Relaxed structures: Ti2TaN3

One point defect at a time was put into Ti2TaN3: N vacancy (site 3 of 3); Ta vacancy. The perfect cell has 48 atoms. Its lattice was held, and the atoms relaxed.

Ti2TaN3 (P-3m1), relaxed in PBEsol (VASP):
{"group": "P-3m1", "cell": {"a": 3.016, "c": 14.818}, "sites": [["N", "2c", 0, 0, 0.2434], ["N", "2d", "1/3", "2/3", 0.0813], ["N", "2d", "1/3", "2/3", 0.581], ["Ta", "2d", "1/3", "2/3", 0.3309], ["Ti", "1a", 0, 0, 0], ["Ti", "1b", 0, 0, 0.5], ["Ti", "2d", "1/3", "2/3", 0.8383]]}

A neutral N vacancy (site 3 of 3) in Ti2TaN3 (P-3m1), 48-atom cell, relaxed in PBEsol (VASP):
{"group": "P3m1", "cell": {"a": 6.032, "c": 14.818}, "sites": [["N", "1a", 0, 0, 0.2409], ["N", "1a", 0, 0, 0.753], ["N", "1b", "1/3", "2/3", 0.0816], ["N", "1c", "2/3", "1/3", 0.4177], ["N", "1c", "2/3", "1/3", 0.9187], ["N", "3d", 0.1661, 0.3321, 0.9178], ["N", "3d", 0.1693, 0.3386, 0.4217], ["N", "3d", 0.3327, 0.1663, 0.5812], ["N", "3d", 0.3337, 0.1669, 0.0814], ["N", "3d", 0.501, 0.0021, 0.7558], ["N", "3d", 0.5019, 0.0038, 0.2456], ["Ta", "1b", "1/3", "2/3", 0.3309], ["Ta", "1c", "2/3", "1/3", 0.6681], ["Ta", "3d", 0.1697, 0.3394, 0.6677], ["Ta", "3d", 0.3215, 0.1608, 0.3326], ["Ti", "1a", 0, 0, 0.0004], ["Ti", "1a", 0, 0, 0.5008], ["Ti", "1b", "1/3", "2/3", 0.8368], ["Ti", "1c", "2/3", "1/3", 0.1616], ["Ti", "3d", 0.0025, 0.5012, 0.9996], ["Ti", "3d", 0.1678, 0.3356, 0.1617], ["Ti", "3d", 0.3355, 0.1678, 0.8381], ["Ti", "3d", 0.5042, 0.0083, 0.4994]]}

A neutral Ta vacancy in Ti2TaN3 (P-3m1), 48-atom cell, relaxed in PBEsol (VASP):
{"group": "P3m1", "cell": {"a": 6.032, "c": 14.818}, "sites": [["N", "1a", 0, 0, 0.4174], ["N", "1a", 0, 0, 0.9172], ["N", "1b", "1/3", "2/3", 0.2411], ["N", "1b", "1/3", "2/3", 0.7561], ["N", "1c", "2/3", "1/3", 0.0808], ["N", "1c", "2/3", "1/3", 0.5825], ["N", "3d", 0.0023, 0.5012, 0.9167], ["N", "3d", 0.1667, 0.3335, 0.0807], ["N", "3d", 0.1707, 0.3413, 0.5831], ["N", "3d", 0.3311, 0.1656, 0.2452], ["N", "3d", 0.3418, 0.1709, 0.7541], ["N", "3d", 0.5037, 0.0075, 0.422], ["Ta", "1c", "2/3", "1/3", 0.3338], ["Ta", "3d", 0.0009, 0.5004, 0.669], ["Ta", "3d", 0.1717, 0.3434, 0.3325], ["Ti", "1a", 0, 0, 0.1601], ["Ti", "1b", "1/3", "2/3", 0.4931], ["Ti", "1b", "1/3", "2/3", 0.9971], ["Ti", "1c", "2/3", "1/3", 0.8423], ["Ti", "3d", 0.0006, 0.5003, 0.1618], ["Ti", "3d", 0.1616, 0.3232, 0.8332], ["Ti", "3d", 0.3221, 0.161, 0.5065], ["Ti", "3d", 0.3319, 0.1659, 0.9985]]}
